Crystal record: SnNbGe2 (Pmc21)

SnNbGe2 was modelled from SnSiGe2 (Pmc21; itself made from SiGe by substitution) by replacing Si by Pb, then replacing Pb by Nb.

r2SCAN: meta-GGA DFT, gave the structure
HSE06: hybrid DFT, relaxed for itself
PBEsol: plane-wave DFT, relaxed for itself
PET-OMat-S: machine-learned potential, relaxed for itself

Computing times, on virtual CPUs of a shared AMD EPYC server
Method | k-points | One run
r2SCAN | 8×5×5 | 64 s on 1 CPU
PBEsol | 8×5×5 | 47 s on 1 CPU
r2SCAN (second run) | 8×5×5 | 39 s on 1 CPU
HSE06 | 7×4×4 | 2.6 min on 2 CPUs
PET-OMat-S | n/a | under 1 s on 1 CPU
One run is the wall time to compute the 8-atom cell from scratch, at fixed geometry with those k-points, plus any analysis of its bands, orbitals and charges, which differs between methods.

An atom moved by 1.3 Å as the cell relaxed, so its bonds may not be those that it was built with. The cell's proportions changed by 31% as it relaxed. HSE06 tends to make a metal's bands too wide and its moments too large, so a GGA is often nearer to measurement. The density of states is a broadened average over interpolated bands, and can be 20% or more from the value at the Fermi level itself.

The crystal is orthorhombic, Pmc21 (No. 26), with a = 3.871 Å, b = 5.690 Å, c = 7.116 Å. Its sites are Nb 2b (1/2, 0.132, 0.514); Ge 2b (1/2, 0.656, 0.390), 2a (0, 0.588, 0.136); Sn 2a (0, 0.139, 0.210).

Property | r2SCAN | HSE06 | PBEsol | PET-OMat-S
Formation energy (eV/atom) | 0.047 | 0.003 | −0.061 | 0.015
Volume per atom (Å³) | 19.59 | 19.36 | 19.15 | 20.03
Bulk modulus (GPa) | n/a | 112 | 110 | 94
Density of states at E_F (states/eV per atom) | 0.25 | 0.20 | 0.27 | n/a
Shear modulus (GPa) | n/a | 55 | 49 | 36
Debye temperature from elasticity (K) | n/a | 332 | 314 | 271
Highest phonon at Γ (cm⁻¹) | 259 | 272 | 261 | 242

It has no band gap in r2SCAN, and the states at the Fermi level are mainly Nb d and Ge p. It has none in HSE06 either.

At 0 K, r2SCAN finds no imaginary vibration at the zone centre. In r2SCAN it is unstable against its elements.